Relaxed structures: CdZn4SeTe4

Shear strain was applied to CdZn4SeTe4 between [0001] and [1-100]. The strain is the decrease of the right angle between them, in hundredths of a radian. Indices refer to the conventional cell of the ordered crystal (R3m). Only the atoms relaxed in the strained cells.

CdZn4SeTe4 (Cm), +1.2% shear strain between [0001] and [1-100], relaxed in r2SCAN (VASP):
{"group": "Cm", "cell": {"a": 7.478, "b": 4.319, "c": 17.873, "beta": 97.29}, "sites": [["Cd", "2a", 0.0992, 0, 0.2919], ["Se", "2a", 0.1478, 0.5, 0.9447], ["Te", "2a", 0.0413, 0, 0.1336], ["Te", "2a", 0.2523, 0, 0.7571], ["Te", "2a", 0.3536, 0.5, 0.5581], ["Te", "2a", 0.4536, 0, 0.3598], ["Zn", "2a", 0.0046, 0.5, 0.5083], ["Zn", "2a", 0.1919, 0.5, 0.0833], ["Zn", "2a", 0.3024, 0, 0.9063], ["Zn", "2a", 0.4032, 0.5, 0.7069]]}

CdZn4SeTe4 (Cm), +1.2% shear strain between [0001] and [1-100], relaxed in PBEsol (VASP) (doubtful: it relaxed to a cell whose proportions differ from the given one's by over 8%):
{"group": "Cm", "cell": {"a": 7.426, "b": 4.288, "c": 17.728, "beta": 97.34}, "sites": [["Cd", "2a", 0.4017, 0.5, 0.7081], ["Se", "2a", 0.3523, 0, 0.0556], ["Te", "2a", 0.0473, 0.5, 0.6405], ["Te", "2a", 0.1472, 0, 0.442], ["Te", "2a", 0.2478, 0.5, 0.243], ["Te", "2a", 0.4569, 0.5, 0.8662], ["Zn", "2a", 0.0968, 0, 0.2929], ["Zn", "2a", 0.1977, 0.5, 0.0935], ["Zn", "2a", 0.306, 0, 0.9165], ["Zn", "2a", 0.4962, 0, 0.4918]]}

CdZn4SeTe4 (Cm), +2.4% shear strain between [0001] and [1-100], relaxed in r2SCAN (VASP):
{"group": "Cm", "cell": {"a": 7.478, "b": 4.319, "c": 17.845, "beta": 96.61}, "sites": [["Cd", "2a", 0.1006, 0, 0.2919], ["Se", "2a", 0.1473, 0.5, 0.9447], ["Te", "2a", 0.0394, 0, 0.1336], ["Te", "2a", 0.2523, 0, 0.757], ["Te", "2a", 0.3536, 0.5, 0.5581], ["Te", "2a", 0.4535, 0, 0.3598], ["Zn", "2a", 0.0056, 0.5, 0.5083], ["Zn", "2a", 0.1911, 0.5, 0.0834], ["Zn", "2a", 0.3024, 0, 0.9063], ["Zn", "2a", 0.4042, 0.5, 0.7069]]}

CdZn4SeTe4 (Cm), +2.4% shear strain between [0001] and [1-100], relaxed in PBEsol (VASP) (doubtful: it relaxed to a cell whose proportions differ from the given one's by over 8%):
{"group": "Cm", "cell": {"a": 7.427, "b": 4.288, "c": 17.7, "beta": 96.67}, "sites": [["Cd", "2a", 0.4005, 0.5, 0.7081], ["Se", "2a", 0.3528, 0, 0.0556], ["Te", "2a", 0.0476, 0.5, 0.6404], ["Te", "2a", 0.1465, 0, 0.442], ["Te", "2a", 0.2481, 0.5, 0.243], ["Te", "2a", 0.4591, 0.5, 0.8662], ["Zn", "2a", 0.096, 0, 0.2929], ["Zn", "2a", 0.1977, 0.5, 0.0935], ["Zn", "2a", 0.3073, 0, 0.9165], ["Zn", "2a", 0.4944, 0, 0.4918]]}

CdZn4SeTe4 (Cm), +3.6% shear strain between [0001] and [1-100], relaxed in r2SCAN (VASP):
{"group": "Cm", "cell": {"a": 7.479, "b": 4.319, "c": 17.816, "beta": 95.93}, "sites": [["Cd", "2a", 0.1022, 0, 0.2919], ["Se", "2a", 0.1469, 0.5, 0.9448], ["Te", "2a", 0.0371, 0, 0.1337], ["Te", "2a", 0.2519, 0, 0.757], ["Te", "2a", 0.3543, 0.5, 0.558], ["Te", "2a", 0.4536, 0, 0.3598], ["Zn", "2a", 0.0072, 0.5, 0.5082], ["Zn", "2a", 0.1897, 0.5, 0.0835], ["Zn", "2a", 0.3025, 0, 0.9062], ["Zn", "2a", 0.4047, 0.5, 0.7068]]}

CdZn4SeTe4 (Cm), +3.6% shear strain between [0001] and [1-100], relaxed in PBEsol (VASP) (doubtful: it relaxed to a cell whose proportions differ from the given one's by over 8%):
{"group": "Cm", "cell": {"a": 7.428, "b": 4.288, "c": 17.672, "beta": 95.99}, "sites": [["Cd", "2a", 0.1011, 0, 0.2918], ["Se", "2a", 0.1464, 0.5, 0.9444], ["Te", "2a", 0.0372, 0, 0.1338], ["Te", "2a", 0.252, 0, 0.757], ["Te", "2a", 0.3552, 0.5, 0.558], ["Te", "2a", 0.4526, 0, 0.3596], ["Zn", "2a", 0.0083, 0.5, 0.5082], ["Zn", "2a", 0.1898, 0.5, 0.0835], ["Zn", "2a", 0.3023, 0, 0.9065], ["Zn", "2a", 0.405, 0.5, 0.7071]]}
